Crystal record: CsLiS2 (Imm2)

CsLiS2 was derived from CsRbS2 (Imm2) by replacing Rb by Li.

HSE06: hybrid DFT (VASP), gave the structure
r2SCAN: meta-GGA DFT (VASP), relaxed for itself
SevenNet-0: machine-learned potential, relaxed for itself
PBEsol: plane-wave DFT (Quantum ESPRESSO), relaxed for itself

Computing times, on virtual CPUs of a shared Intel Xeon server
Method | k-points | One run
HSE06 (VASP) | 4×4×4 | not given
PBEsol (Quantum ESPRESSO) | 7×7×7 | 4.3 min on 1 CPU
r2SCAN (VASP) | 7×7×7 | not given
SevenNet-0 | n/a | under 1 s on 1 CPU
One run is the wall time to compute the 4-atom cell from scratch, at fixed geometry with those k-points, plus any analysis of its bands, orbitals and charges, which differs between methods. Semilocal runs correct the energies, forces and stresses of HSE06 (VASP) for a coarse k-mesh, and a single run's time leaves them out.

An atom moved by 0.8 Å as the cell relaxed, so its bonds may not be those that it was built with. The cell's proportions changed by 29% as it relaxed. The formation energy's elemental references include the S8 molecule. The HSE06 k-mesh is coarse, which can put its gap about 0.05 eV off.

The crystal is orthorhombic (Imm2). Its primitive cell in POSCAR format:
CsLiS2
1.0
-2.0866 3.7274 4.862
2.0866 -3.7274 4.862
2.0866 3.7274 -4.862
S Li Cs
2 1 1
Direct
0.5815 0.2235 0.358
0.8655 0.2235 0.642
0.6518 0.6518 0
0.9958 0.9958 0

Property | Method and value
Band gap (eV) | HSE06 gives 2.81, r2SCAN gives 2.08, PBEsol gives 1.71
Formation energy (eV/atom) | HSE06 gives −0.922, r2SCAN gives −1.001, SevenNet-0 gives −0.869, PBEsol gives −0.868
Volume per atom (Å³) | HSE06 gives 37.82, r2SCAN gives 36.97, SevenNet-0 gives 38.33, PBEsol gives 35.19
Mean static permittivity | PBEsol gives 5.1
Bulk modulus (GPa) | SevenNet-0 gives 11
Harmonic-mean electron mass (m_e) | r2SCAN gives 0.818, PBEsol gives 0.847
Long-wavelength refractive index | PBEsol gives 1.72
Highest TO phonon at Γ (cm⁻¹) | SevenNet-0 gives 503, PBEsol gives 485

In HSE06 the valence edge is mainly S p.

At 0 K, PBEsol finds almost no stiffness against one strain.